Relaxed structures: GeSb2Te4

A uniaxial stress strained a sheet of GeSb2Te4 in its plane, at right angles to a shortest lattice vector. Positive strain is tensile. The atoms and the rest of the lattice relaxed, so that the only stress is the imposed one.

A sheet of GeSb2Te4, relaxed in rSCAN (VASP):
7
Lattice="0 4.251 0 -3.6815 -2.1255 0 0 0 24.0009" pbc="T T F"
Te 0 0 6.414
Ge -2.454 0 7.803
Te -1.227 2.126 10.057
Sb 0 0 11.789
Te -2.454 0 13.811
Sb -1.227 2.126 15.829
Te 0 0 17.542

A sheet of GeSb2Te4, -1% uniaxial strain in its plane, at right angles to a shortest lattice vector, relaxed in r2SCAN (VASP):
7
Lattice="0 4.2556 0 -3.6357 -2.1278 0 0 0 24.0009" pbc="T T F"
Te -3.6 2.128 6.397
Ge -2.393 0 7.794
Te -1.2 2.128 10.046
Sb -3.633 2.128 11.79
Te -2.437 0 13.818
Sb -1.242 2.128 15.84
Te -0.038 0 17.561

A sheet of GeSb2Te4, -1% uniaxial strain in its plane, at right angles to a shortest lattice vector, relaxed in PBEsol (GPAW):
7
Lattice="0 4.1911 0 -3.5848 -2.0956 0 0 0 24.0009" pbc="T T F"
Te -3.554 2.096 6.539
Ge -2.365 0 7.951
Te -1.182 2.096 9.993
Sb -3.581 2.096 11.753
Te -2.401 0 13.76
Sb -1.221 2.096 15.762
Te -0.034 0 17.488

A sheet of GeSb2Te4, -1% uniaxial strain in its plane, at right angles to a shortest lattice vector, relaxed in rSCAN (VASP):
7
Lattice="0 4.2623 0 -3.6421 -2.1311 0 0 0 24.0009" pbc="T T F"
Te -3.592 2.131 6.374
Ge -2.38 0 7.769
Te -1.206 2.131 10.054
Sb -0.004 0 11.796
Te -2.446 0 13.827
Sb -1.253 2.131 15.853
Te -0.044 0 17.573

A sheet of GeSb2Te4, -0.5% uniaxial strain in its plane, at right angles to a shortest lattice vector, relaxed in r2SCAN (VASP):
7
Lattice="0 4.2492 0 -3.6541 -2.1246 0 0 0 24.0009" pbc="T T F"
Te -3.635 2.125 6.407
Ge -2.418 0 7.8
Te -1.212 2.125 10.049
Sb -3.653 2.125 11.789
Te -2.443 0 13.814
Sb -1.235 2.125 15.834
Te -0.02 0 17.552

A sheet of GeSb2Te4, -0.5% uniaxial strain in its plane, at right angles to a shortest lattice vector, relaxed in PBEsol (GPAW):
7
Lattice="0 4.1858 0 -3.6029 -2.0929 0 0 0 24.0009" pbc="T T F"
Te -3.588 2.093 6.548
Ge -2.389 0 7.957
Te -1.195 2.093 9.997
Sb -3.601 2.093 11.753
Te -2.407 0 13.757
Sb -1.214 2.093 15.756
Te -0.017 0 17.479

A sheet of GeSb2Te4, -0.5% uniaxial strain in its plane, at right angles to a shortest lattice vector, relaxed in rSCAN (VASP):
7
Lattice="0 4.2577 0 -3.6605 -2.1289 0 0 0 24.0009" pbc="T T F"
Te -3.63 2.129 6.387
Ge -2.41 0 7.778
Te -1.217 2.129 10.058
Sb -0.004 0 11.795
Te -2.451 0 13.823
Sb -1.244 2.129 15.845
Te -0.026 0 17.561

A sheet of GeSb2Te4, +0.5% uniaxial strain in its plane, at right angles to a shortest lattice vector, relaxed in r2SCAN (VASP):
7
Lattice="0 4.2384 0 -3.6908 -2.1192 0 0 0 24.0009" pbc="T T F"
Te -0.01 0 6.422
Ge -2.469 0 7.81
Te -1.236 2.119 10.057
Sb -0.003 0 11.79
Te -2.456 0 13.809
Sb -1.22 2.119 15.822
Te -3.677 2.119 17.534

A sheet of GeSb2Te4, +0.5% uniaxial strain in its plane, at right angles to a shortest lattice vector, relaxed in PBEsol (GPAW):
7
Lattice="0 4.1763 0 -3.6391 -2.0881 0 0 0 24.0009" pbc="T T F"
Te -0.015 0 6.566
Ge -2.438 0 7.968
Te -1.219 2.088 10.005
Sb -0.002 0 11.754
Te -2.421 0 13.751
Sb -1.2 2.088 15.743
Te -3.623 2.088 17.459

A sheet of GeSb2Te4, +0.5% uniaxial strain in its plane, at right angles to a shortest lattice vector, relaxed in rSCAN (VASP):
7
Lattice="0 4.244 0 -3.6973 -2.122 0 0 0 24.0009" pbc="T T F"
Te -0.028 0 6.414
Ge -2.494 0 7.8
Te -1.234 2.122 10.06
Sb -3.693 2.122 11.791
Te -2.455 0 13.813
Sb -1.211 2.122 15.829
Te -3.676 2.122 17.539

A sheet of GeSb2Te4, +1% uniaxial strain in its plane, at right angles to a shortest lattice vector, relaxed in r2SCAN (VASP):
7
Lattice="0 4.2331 0 -3.7092 -2.1166 0 0 0 24.0009" pbc="T T F"
Te -0.023 0 6.43
Ge -2.492 0 7.815
Te -1.248 2.117 10.06
Sb -0.005 0 11.79
Te -2.464 0 13.807
Sb -1.215 2.117 15.817
Te -3.68 2.117 17.526

A sheet of GeSb2Te4, +1% uniaxial strain in its plane, at right angles to a shortest lattice vector, relaxed in PBEsol (GPAW):
7
Lattice="0 4.1718 0 -3.6572 -2.0859 0 0 0 24.0009" pbc="T T F"
Te -0.029 0 6.575
Ge -2.463 0 7.974
Te -1.231 2.086 10.01
Sb -0.003 0 11.754
Te -2.427 0 13.748
Sb -1.194 2.086 15.736
Te -3.625 2.086 17.449

A sheet of GeSb2Te4, +1% uniaxial strain in its plane, at right angles to a shortest lattice vector, relaxed in LDA (Quantum ESPRESSO):
7
Lattice="0 4.1494 0 -3.6367 -2.0747 0 0 0 24.0009" pbc="T T F"
Te -0.028 0 6.608
Ge -2.448 0 7.998
Te -1.224 2.075 10.009
Sb -0.003 0 11.751
Te -2.414 0 13.736
Sb -1.188 2.075 15.716
Te -3.604 2.075 17.426

A sheet of GeSb2Te4, +1% uniaxial strain in its plane, at right angles to a shortest lattice vector, relaxed in rSCAN (VASP):
7
Lattice="0 4.2389 0 -3.7157 -2.1195 0 0 0 24.0009" pbc="T T F"
Te -0.038 0 6.416
Ge -2.514 0 7.798
Te -1.246 2.119 10.066
Sb -3.715 2.119 11.794
Te -2.463 0 13.813
Sb -1.207 2.119 15.826
Te -3.679 2.119 17.533

A sheet of GeSb2Te4, +1% uniaxial strain in its plane, at right angles to a shortest lattice vector, other dimensions held, relaxed in r2SCAN (VASP):
7
Lattice="0 4.2406 0 -3.7092 -2.1203 0 0 0 24.0009" pbc="T T F"
Te -0.02 0 6.435
Ge -2.491 0 7.818
Te -1.245 2.12 10.062
Sb -0.004 0 11.791
Te -2.465 0 13.805
Sb -1.218 2.12 15.814
Te -3.685 2.12 17.521

A sheet of GeSb2Te4, +1% uniaxial strain in its plane, at right angles to a shortest lattice vector, other dimensions held, relaxed in PBEsol (GPAW):
7
Lattice="0 4.1812 0 -3.6572 -2.0906 0 0 0 24.0009" pbc="T T F"
Te -0.024 0 6.581
Ge -2.458 0 7.978
Te -1.229 2.091 10.012
Sb -0.003 0 11.754
Te -2.429 0 13.746
Sb -1.198 2.091 15.732
Te -3.63 2.091 17.442

A sheet of GeSb2Te4, +1% uniaxial strain in its plane, at right angles to a shortest lattice vector, other dimensions held, relaxed in rSCAN (VASP):
7
Lattice="0 4.2481 0 -3.7157 -2.124 0 0 0 24.0009" pbc="T T F"
Te -0.02 0 6.429
Ge -2.494 0 7.81
Te -1.249 2.124 10.067
Sb -0.005 0 11.791
Te -2.469 0 13.807
Sb -1.219 2.124 15.819
Te -3.69 2.124 17.523
